Relaxed structures: NaCuMnSe2

In NaCuMnSe2, one Se atom in 12 (next to 1 Cu and 3 Mn) was replaced by As or Br. All runs used one cell of 30 atoms, in which the atoms and the lattice relaxed.

NaCuMnSe2 (Cm), spin-polarized, relaxed in r2SCAN:
{"group": "Cm", "cell": {"a": 7.083, "b": 4.095, "c": 7.16, "beta": 90.05}, "sites": [["Cu", "2a", 0.1662, 0.5, 0.3597], ["Mn", "2a", 0.3355, 0, 0.596], ["Na", "2a", 0.4994, 0.5, 0.0059], ["Se", "2a", 0.1658, 0.5, 0.7276], ["Se", "2a", 0.333, 0, 0.2504]]}

As substituting for Se (next to 1 Cu and 3 Mn) in NaCuMnSe2 (Cm), 1 in 12, spin-polarized, relaxed in r2SCAN:
30
Lattice="4.0595 -7.067 -0.0162 -2.0363 -3.5534 -7.2036 6.1139 3.5315 -7.194" pbc="T T T"
Se 6.108 -5.902 -12.611
Se 4.07 -2.372 -12.587
Cu 4.055 -4.747 -11.862
Cu 2.018 -1.197 -11.857
Cu 8.144 -4.733 -11.841
Cu 6.097 -1.187 -11.824
Mn 6.109 -5.908 -10.131
Mn 4.052 -2.389 -10.107
Se 4.066 -4.735 -9.198
Se 8.139 -4.723 -9.186
Se 2.041 -1.161 -9.172
Se 6.094 -1.202 -9.169
Na 4.063 -7.087 -7.191
Na 0.005 -7.042 -7.23
Na -1.982 -3.552 -7.215
Na 1.996 -3.553 -7.206
Na 6.092 -3.547 -7.194
Na 4.068 -0.006 -7.182
Se 2.033 -5.898 -5.381
Se 6.097 -5.895 -5.411
Se 0.014 -2.359 -5.354
Se 4.05 -2.356 -5.384
Cu 4.086 -4.708 -4.634
Cu 2.036 -1.199 -4.41
Mn 2.041 -5.904 -2.902
Mn 6.108 -5.944 -2.903
Mn 0.051 -2.363 -2.86
Mn 4.017 -2.347 -2.884
Se 4.074 -4.698 -1.986
As 2.037 -1.177 -1.943

As substituting for Se (next to 1 Cu and 3 Mn) in NaCuMnSe2 (Cm), 1 in 12, spin-polarized, relaxed in PBEsol (doubtful: it relaxed to a cell whose proportions differ from the given one's by over 8%):
30
Lattice="3.9646 -6.9423 -0.0326 -1.9847 -3.5052 -7.177 5.9625 3.4475 -7.1507" pbc="T T T"
Se 5.963 -5.83 -12.55
Se 3.972 -2.36 -12.52
Cu 3.969 -4.681 -11.719
Cu 7.942 -4.666 -11.704
Cu 1.978 -1.198 -11.69
Cu 5.952 -1.194 -11.673
Mn 5.96 -5.843 -10.12
Mn 3.96 -2.386 -10.09
Se 3.957 -4.677 -9.194
Se 7.952 -4.667 -9.183
Se 1.99 -1.165 -9.16
Se 5.954 -1.19 -9.157
Na 3.963 -6.977 -7.193
Na -1.935 -3.506 -7.204
Na 1.946 -3.507 -7.201
Na 5.946 -3.498 -7.185
Na 3.975 -0.024 -7.166
Se 1.987 -5.8 -5.362
Se 5.953 -5.802 -5.39
Se 3.95 -2.326 -5.353
Se 0.011 -2.328 -5.328
Cu 3.988 -4.633 -4.531
Cu 1.984 -1.172 -4.419
Mn 1.996 -5.822 -2.932
Mn 5.96 -5.848 -2.941
Mn 0.041 -2.339 -2.896
Mn 3.924 -2.333 -2.918
Se 3.977 -4.615 -2.016
As 1.988 -1.166 -1.99
Na 1.991 -3.43 -0.048

Br substituting for Se (next to 1 Cu and 3 Mn) in NaCuMnSe2 (Cm), 1 in 12, spin-polarized, relaxed in r2SCAN (doubtful: the result may have an error that comes from the set-up or the analysis):
30
Lattice="4.1108 -7.037 -0.0555 -2.0096 -3.549 -7.3247 6.172 3.465 -7.3236" pbc="T T T"
Na 6.245 -3.64 -14.608
Se 6.318 -5.991 -12.883
Se 4.174 -2.437 -12.803
Cu 8.234 -4.743 -11.992
Cu 2.157 -1.274 -11.951
Cu 6.196 -1.278 -11.966
Mn 5.808 -5.846 -10.434
Mn 4.131 -2.631 -10.304
Se 8.139 -4.761 -9.411
Se 2.138 -1.203 -9.379
Se 6.158 -1.247 -9.369
Se 4.161 -4.683 -8.854
Na 10.239 -3.565 -7.357
Na 4.084 -7.082 -7.251
Na 6.25 -3.538 -7.253
Na 4.115 -0.017 -7.334
Na 2.045 -3.544 -7.238
Se 2.063 -5.878 -5.462
Se 6.178 -5.883 -5.469
Se 4.1 -2.386 -5.51
Se -0.008 -2.386 -5.449
Cu 2.059 -1.214 -5.177
Cu 6.265 -1.258 -4.998
Cu 4.1 -4.718 -4.708
Mn 4.863 -2.394 -3.174
Mn 2.075 -5.872 -2.976
Mn 6.152 -5.725 -3.011
Mn -0.152 -2.399 -2.982
Se 4.1 -4.6 -2.042
Br 1.959 -1.14 -1.888

Br substituting for Se (next to 1 Cu and 3 Mn) in NaCuMnSe2 (Cm), 1 in 12, spin-polarized, relaxed in PBEsol (doubtful):
30
Lattice="4.0169 -6.9655 -0.0041 -2.0116 -3.4886 -7.1786 6.0155 3.473 -7.1653" pbc="T T T"
Na 5.997 -3.559 -14.272
Se 5.997 -5.822 -12.482
Se 4.008 -2.326 -12.514
Cu 4.02 -4.613 -11.669
Cu 7.998 -4.645 -11.692
Cu 2.021 -1.164 -11.657
Cu 6.028 -1.184 -11.691
Mn 4.01 -2.326 -10.068
Mn 5.993 -5.843 -10.038
Se 4.018 -4.601 -9.121
Se 8.023 -4.638 -9.144
Se 2.007 -1.168 -9.117
Se 6.036 -1.159 -9.143
Na 3.997 -6.944 -7.187
Na 6.031 -3.468 -7.16
Na 4.039 0.015 -7.172
Na 2.057 -3.487 -7.142
Na 9.955 -3.48 -7.111
Se 2 -5.817 -5.368
Se 6.022 -5.775 -5.358
Se -0.035 -2.342 -5.386
Se 4.038 -2.328 -5.335
Cu 1.991 -1.157 -5.022
Cu 3.975 -4.658 -4.521
Mn -0.121 -2.408 -2.963
Mn 2.003 -5.843 -2.929
Mn 6.018 -5.696 -2.937
Mn 4.205 -2.457 -2.921
Se 3.985 -4.674 -1.936
Br 2.017 -1.164 -1.931
